Crystal record: WMo3Ru12 (Pmm2)

The starting structure is that of MoRu3 (P6_3/mmc), with 1/4 of the Mo replaced by W in one ordered arrangement.

Method
We optimised the atoms and lattice with plane-wave PBEsol in VASP, keeping the symmetry. For comparison we relaxed it with the machine-learned potential PET-OMat-S.

Computing times, on virtual CPUs of a shared server
Method | k-points | One run
PBEsol (VASP) | 7×6×3 | 2.6 min on 8 CPUs
PET-OMat-S | n/a | under 1 s on 1 CPU
One run is the wall time to compute the 16-atom cell from scratch, at fixed geometry with those k-points, plus any analysis of its bands, orbitals and charges, which differs between methods.

The density of states is a broadened average over interpolated bands, and can be 20% or more from the value at the Fermi level itself. The k-mesh alone can make changes of about 3% in the density of states, so its trend here is hardly resolved.

Properties
Property | PBEsol | PET-OMat-S
Formation energy (eV/atom) | −0.057 | −0.062
Volume per atom (Å³) | 13.81 | 14.26
Bulk modulus (GPa) | n/a | 251
Density of states within 0.4 eV of E_F (states/eV per atom) | 0.96 | n/a

It has no band gap in PBEsol, and the states at the Fermi level are mainly Ru d.

Stability
At 0 K, PET-OMat-S finds no imaginary vibration in a supercell of 64 atoms.

Structure
The crystal is orthorhombic (Pmm2). Its primitive cell in extended XYZ format, in Å:
16
Lattice="0 4.3137 0 0 0 5.4397 9.4139 0 0" pbc="T T T"
Mo 1.563 0 0
Mo 6.276 0 2.72
Mo 7.849 2.157 0
Ru 0.782 2.157 1.363
Ru 0.782 2.157 4.077
Ru 3.135 2.157 0
Ru 3.926 0 1.351
Ru 3.926 0 4.089
Ru 1.563 0 2.72
Ru 5.494 2.157 4.084
Ru 5.494 2.157 1.356
Ru 7.847 2.157 2.72
Ru 8.629 0 4.076
Ru 8.629 0 1.364
Ru 6.275 0 0
W 3.141 2.157 2.72